Relaxed structures: CsPbClBr2

In CsPbClBr2, every Pb atom was replaced by Sn or Ba. Each began in the structure of CsPbClBr2, and the atoms and the lattice relaxed within its symmetry.

CsSnClBr2 (P4/mmm), unstable to distortion according to a learned potential, relaxed in PBE (GPAW):
{"group": "P4/mmm", "cell": {"a": 5.924, "c": 5.586}, "sites": [["Br", "2e", 0, 0.5, 0.5], ["Cl", "1c", 0.5, 0.5, 0], ["Cs", "1a", 0, 0, 0], ["Sn", "1d", 0.5, 0.5, 0.5]]}

CsBaClBr2 (P4/mmm), held on the lattice of CsPbClBr2, relaxed in PBE (GPAW):
{"group": "P4/mmm", "cell": {"a": 6.021, "c": 5.699}, "sites": [["Ba", "1d", 0.5, 0.5, 0.5], ["Br", "2e", 0, 0.5, 0.5], ["Cl", "1c", 0.5, 0.5, 0], ["Cs", "1a", 0, 0, 0]]}
